Relaxed structures: SrAu2GeS4

In SrAu2GeS4, every S atom was replaced by O or Te. Each began in the structure of SrAu2GeS4, and the atoms and the lattice relaxed within its symmetry.

SrAu2GeS4 (I222), unstable to distortion according to a learned potential, relaxed in LDA (GPAW):
{"group": "I222", "cell": {"a": 6.348, "b": 7.464, "c": 7.494}, "sites": [["Au", "4h", 0, 0.1918, 0.5], ["Ge", "2d", 0, 0.5, 0], ["S", "8k", 0.1974, 0.3234, 0.1746], ["Sr", "2a", 0, 0, 0]]}

SrAu2GeS4 (I222), unstable to distortion according to a learned potential, relaxed in r2SCAN (VASP):
{"group": "I222", "cell": {"a": 6.353, "b": 7.554, "c": 8.151}, "sites": [["Au", "4h", 0, 0.1945, 0.5], ["Ge", "2d", 0, 0.5, 0], ["S", "8k", 0.198, 0.3237, 0.1596], ["Sr", "2a", 0, 0, 0]]}

SrAu2GeO4 (I222), unstable to distortion according to a learned potential, relaxed in r2SCAN (VASP):
{"group": "I222", "cell": {"a": 5.714, "b": 6.65, "c": 6.877}, "sites": [["Au", "4h", 0, 0.2057, 0.5], ["Ge", "2d", 0, 0.5, 0], ["O", "8k", 0.1774, 0.3255, 0.1328], ["Sr", "2a", 0, 0, 0]]}

SrAu2GeTe4 (I222), relaxed in LDA (GPAW):
{"group": "I222", "cell": {"a": 7.322, "b": 7.462, "c": 8.392}, "sites": [["Au", "4j", 0, 0.5, 0.1661], ["Ge", "2c", 0, 0, 0.5], ["Sr", "2a", 0, 0, 0], ["Te", "8k", 0.2044, 0.2037, 0.6789]]}

SrAu2GeTe4 (I222), relaxed in r2SCAN (VASP) (doubtful: it relaxed to a cell whose proportions differ from the given one's by over 8%):
{"group": "I222", "cell": {"a": 7.24, "b": 8.379, "c": 8.65}, "sites": [["Au", "4h", 0, 0.1778, 0.5], ["Ge", "2d", 0, 0.5, 0], ["Sr", "2a", 0, 0, 0], ["Te", "8k", 0.2078, 0.3203, 0.1763]]}
